Relaxed structures: CdZnS2

In CdZnS2, every S atom was replaced by Se or Te. Each began in the structure of CdZnS2, and the atoms and the lattice relaxed within its symmetry.

CdZnTe2 (P3m1), relaxed in PBEsol (GPAW):
{"group": "P3m1", "cell": {"a": 4.415, "c": 14.576}, "sites": [["Cd", "1b", "1/3", "2/3", 0.0045], ["Cd", "1c", "2/3", "1/3", 0.7404], ["Te", "1a", 0, 0, 0.0776], ["Te", "1b", "1/3", "2/3", 0.3133], ["Te", "1b", "1/3", "2/3", 0.8139], ["Te", "1c", "2/3", "1/3", 0.5488], ["Zn", "1a", 0, 0, 0.258], ["Zn", "1b", "1/3", "2/3", 0.4935]]}

CdZnSe2 (P3m1), held on the lattice of CdZnS2, relaxed in r2SCAN (VASP):
{"group": "P3m1", "cell": {"a": 3.964, "c": 13.168}, "sites": [["Cd", "1b", "1/3", "2/3", 0.0049], ["Cd", "1c", "2/3", "1/3", 0.735], ["Se", "1a", 0, 0, 0.0839], ["Se", "1b", "1/3", "2/3", 0.3136], ["Se", "1b", "1/3", "2/3", 0.8148], ["Se", "1c", "2/3", "1/3", 0.5436], ["Zn", "1a", 0, 0, 0.262], ["Zn", "1b", "1/3", "2/3", 0.4923]]}

CdZnSe2 (P3m1), held on the lattice of CdZnS2, relaxed in PBEsol (GPAW):
{"group": "P3m1", "cell": {"a": 3.933, "c": 13.035}, "sites": [["Cd", "1b", "1/3", "2/3", 0.0046], ["Cd", "1c", "2/3", "1/3", 0.7353], ["Se", "1a", 0, 0, 0.0831], ["Se", "1b", "1/3", "2/3", 0.3134], ["Se", "1b", "1/3", "2/3", 0.8145], ["Se", "1c", "2/3", "1/3", 0.544], ["Zn", "1a", 0, 0, 0.2622], ["Zn", "1b", "1/3", "2/3", 0.4929]]}
